Relaxed structures: AgCuInGaTe4

In AgCuInGaTe4, every Ag atom was replaced by Na, K or Au. Each began in the structure of AgCuInGaTe4, and the atoms and the lattice relaxed within its symmetry.

AgCuInGaTe4 (I-4), relaxed in LDA (Quantum ESPRESSO):
{"group": "I-4", "cell": {"a": 6.161, "c": 12.152}, "sites": [["Ag", "2a", 0, 0, 0], ["Cu", "2d", 0, 0.5, 0.75], ["Ga", "2b", 0, 0, 0.5], ["In", "2c", 0, 0.5, 0.25], ["Te", "8g", 0.2255, 0.2618, 0.6253]]}

AgCuInGaTe4 (I-4), relaxed in r2SCAN+rVV10+SOC (our DFT code):
{"group": "I-4", "cell": {"a": 6.257, "c": 12.26}, "sites": [["Ag", "2a", 0, 0, 0], ["Cu", "2d", 0, 0.5, 0.75], ["Ga", "2b", 0, 0, 0.5], ["In", "2c", 0, 0.5, 0.25], ["Te", "8g", 0.2241, 0.2583, 0.6256]]}

AgCuInGaTe4 (I-4), relaxed in HISS+SOC (our DFT code):
{"group": "I-4", "cell": {"a": 6.286, "c": 12.275}, "sites": [["Ag", "2a", 0, 0, 0], ["Cu", "2d", 0, 0.5, 0.75], ["Ga", "2b", 0, 0, 0.5], ["In", "2c", 0, 0.5, 0.25], ["Te", "8g", 0.2259, 0.2514, 0.6253]]}

AgCuInGaTe4 (I-4), relaxed in vdW-DF-cx (SIESTA):
{"group": "I-4", "cell": {"a": 6.311, "c": 12.424}, "sites": [["Ag", "2a", 0, 0, 0], ["Cu", "2d", 0, 0.5, 0.75], ["Ga", "2b", 0, 0, 0.5], ["In", "2c", 0, 0.5, 0.25], ["Te", "8g", 0.2262, 0.2599, 0.6252]]}

NaCuInGaTe4 (I-4), relaxed in PBEsol (our DFT code):
{"group": "I-4", "cell": {"a": 6.465, "c": 12.078}, "sites": [["Cu", "2d", 0, 0.5, 0.75], ["Ga", "2b", 0, 0, 0.5], ["In", "2c", 0, 0.5, 0.25], ["Na", "2a", 0, 0, 0], ["Te", "8g", 0.2117, 0.2452, 0.6314]]}

NaCuInGaTe4 (I-4), relaxed in r2SCAN+rVV10+SOC (our DFT code):
{"group": "I-4", "cell": {"a": 6.488, "c": 12.041}, "sites": [["Cu", "2d", 0, 0.5, 0.75], ["Ga", "2b", 0, 0, 0.5], ["In", "2c", 0, 0.5, 0.25], ["Na", "2a", 0, 0, 0], ["Te", "8g", 0.2134, 0.244, 0.6305]]}

NaCuInGaTe4 (I-4), relaxed in HSE06 (our DFT code):
{"group": "I-4", "cell": {"a": 6.543, "c": 12.127}, "sites": [["Cu", "2d", 0, 0.5, 0.75], ["Ga", "2b", 0, 0, 0.5], ["In", "2c", 0, 0.5, 0.25], ["Na", "2a", 0, 0, 0], ["Te", "8g", 0.2154, 0.2387, 0.6303]]}

NaCuInGaTe4 (I-4), relaxed in HISS+SOC (our DFT code):
{"group": "I-4", "cell": {"a": 6.525, "c": 12.038}, "sites": [["Cu", "2d", 0, 0.5, 0.75], ["Ga", "2b", 0, 0, 0.5], ["In", "2c", 0, 0.5, 0.25], ["Na", "2a", 0, 0, 0], ["Te", "8g", 0.2158, 0.2366, 0.6302]]}

NaCuInGaTe4 (I-4), relaxed in vdW-DF-cx (SIESTA):
{"group": "I-4", "cell": {"a": 6.559, "c": 12.164}, "sites": [["Cu", "2d", 0, 0.5, 0.75], ["Ga", "2b", 0, 0, 0.5], ["In", "2c", 0, 0.5, 0.25], ["Na", "2a", 0, 0, 0], ["Te", "8g", 0.2148, 0.2452, 0.6304]]}

KCuInGaTe4 (I-4), relaxed in PBEsol (our DFT code):
{"group": "I-4", "cell": {"a": 7.187, "c": 9.903}, "sites": [["Cu", "2d", 0, 0.5, 0.75], ["Ga", "2b", 0, 0, 0.5], ["In", "2c", 0, 0.5, 0.25], ["K", "2a", 0, 0, 0], ["Te", "8g", 0.1962, 0.2241, 0.6484]]}

KCuInGaTe4 (I-4), relaxed in r2SCAN+rVV10+SOC (our DFT code) (doubtful: it relaxed to a cell whose proportions differ from the given one's by over 8%):
{"group": "I-4", "cell": {"a": 7.3, "c": 9.517}, "sites": [["Cu", "2d", 0, 0.5, 0.75], ["Ga", "2b", 0, 0, 0.5], ["In", "2c", 0, 0.5, 0.25], ["K", "2a", 0, 0, 0], ["Te", "8g", 0.1972, 0.2212, 0.6503]]}

KCuInGaTe4 (I-4), relaxed in HSE06 (our DFT code) (doubtful: it relaxed to a cell whose proportions differ from the given one's by over 8%):
{"group": "I-4", "cell": {"a": 6.973, "c": 11.359}, "sites": [["Cu", "2d", 0, 0.5, 0.75], ["Ga", "2b", 0, 0, 0.5], ["In", "2c", 0, 0.5, 0.25], ["K", "2a", 0, 0, 0], ["Te", "8g", 0.2025, 0.2186, 0.6405]]}

KCuInGaTe4 (I-4), relaxed in HISS+SOC (our DFT code) (doubtful: it relaxed to a cell whose proportions differ from the given one's by over 8%):
{"group": "I-4", "cell": {"a": 6.953, "c": 11.269}, "sites": [["Cu", "2d", 0, 0.5, 0.75], ["Ga", "2b", 0, 0, 0.5], ["In", "2c", 0, 0.5, 0.25], ["K", "2a", 0, 0, 0], ["Te", "8g", 0.2033, 0.2167, 0.6402]]}

AuCuInGaTe4 (I-4), relaxed in LDA (Quantum ESPRESSO):
{"group": "I-4", "cell": {"a": 6.147, "c": 12.185}, "sites": [["Au", "2a", 0, 0, 0], ["Cu", "2d", 0, 0.5, 0.75], ["Ga", "2b", 0, 0, 0.5], ["In", "2c", 0, 0.5, 0.25], ["Te", "8g", 0.2266, 0.264, 0.6249]]}

AuCuInGaTe4 (I-4), relaxed in r2SCAN+rVV10+SOC (our DFT code):
{"group": "I-4", "cell": {"a": 6.207, "c": 12.295}, "sites": [["Au", "2a", 0, 0, 0], ["Cu", "2d", 0, 0.5, 0.75], ["Ga", "2b", 0, 0, 0.5], ["In", "2c", 0, 0.5, 0.25], ["Te", "8g", 0.227, 0.2626, 0.6244]]}

AuCuInGaTe4 (I-4), relaxed in HSE06 (our DFT code):
{"group": "I-4", "cell": {"a": 6.258, "c": 12.383}, "sites": [["Au", "2a", 0, 0, 0], ["Cu", "2d", 0, 0.5, 0.75], ["Ga", "2b", 0, 0, 0.5], ["In", "2c", 0, 0.5, 0.25], ["Te", "8g", 0.2287, 0.258, 0.6241]]}

AuCuInGaTe4 (I-4), relaxed in HISS+SOC (our DFT code):
{"group": "I-4", "cell": {"a": 6.22, "c": 12.318}, "sites": [["Au", "2a", 0, 0, 0], ["Cu", "2d", 0, 0.5, 0.75], ["Ga", "2b", 0, 0, 0.5], ["In", "2c", 0, 0.5, 0.25], ["Te", "8g", 0.2295, 0.2567, 0.6237]]}

AuCuInGaTe4 (I-4), relaxed in vdW-DF-cx (SIESTA):
{"group": "I-4", "cell": {"a": 6.29, "c": 12.468}, "sites": [["Au", "2a", 0, 0, 0], ["Cu", "2d", 0, 0.5, 0.75], ["Ga", "2b", 0, 0, 0.5], ["In", "2c", 0, 0.5, 0.25], ["Te", "8g", 0.2272, 0.2622, 0.6248]]}

NaCuInGaTe4 (I-4), held on the lattice of AgCuInGaTe4, relaxed in r2SCAN (our DFT code):
{"group": "I-4", "cell": {"a": 6.292, "c": 12.328}, "sites": [["Cu", "2d", 0, 0.5, 0.75], ["Ga", "2b", 0, 0, 0.5], ["In", "2c", 0, 0.5, 0.25], ["Na", "2a", 0, 0, 0], ["Te", "8g", 0.2146, 0.2472, 0.6298]]}

NaCuInGaTe4 (I-4), held on the lattice of AgCuInGaTe4, relaxed in PBEsol (our DFT code):
{"group": "I-4", "cell": {"a": 6.222, "c": 12.272}, "sites": [["Cu", "2d", 0, 0.5, 0.75], ["Ga", "2b", 0, 0, 0.5], ["In", "2c", 0, 0.5, 0.25], ["Na", "2a", 0, 0, 0], ["Te", "8g", 0.2138, 0.2496, 0.6303]]}

NaCuInGaTe4 (I-4), held on the lattice of AgCuInGaTe4, relaxed in r2SCAN+rVV10+SOC (our DFT code):
{"group": "I-4", "cell": {"a": 6.256, "c": 12.262}, "sites": [["Cu", "2d", 0, 0.5, 0.75], ["Ga", "2b", 0, 0, 0.5], ["In", "2c", 0, 0.5, 0.25], ["Na", "2a", 0, 0, 0], ["Te", "8g", 0.215, 0.2484, 0.6296]]}

NaCuInGaTe4 (I-4), held on the lattice of AgCuInGaTe4, relaxed in HSE06 (our DFT code):
{"group": "I-4", "cell": {"a": 6.311, "c": 12.346}, "sites": [["Cu", "2d", 0, 0.5, 0.75], ["Ga", "2b", 0, 0, 0.5], ["In", "2c", 0, 0.5, 0.25], ["Na", "2a", 0, 0, 0], ["Te", "8g", 0.2163, 0.2439, 0.6296]]}

NaCuInGaTe4 (I-4), held on the lattice of AgCuInGaTe4, relaxed in HISS+SOC (our DFT code):
{"group": "I-4", "cell": {"a": 6.286, "c": 12.277}, "sites": [["Cu", "2d", 0, 0.5, 0.75], ["Ga", "2b", 0, 0, 0.5], ["In", "2c", 0, 0.5, 0.25], ["Na", "2a", 0, 0, 0], ["Te", "8g", 0.2166, 0.2422, 0.6295]]}

NaCuInGaTe4 (I-4), held on the lattice of AgCuInGaTe4, relaxed in vdW-DF-cx (SIESTA):
{"group": "I-4", "cell": {"a": 6.31, "c": 12.424}, "sites": [["Cu", "2d", 0, 0.5, 0.75], ["Ga", "2b", 0, 0, 0.5], ["In", "2c", 0, 0.5, 0.25], ["Na", "2a", 0, 0, 0], ["Te", "8g", 0.2165, 0.2492, 0.6293]]}
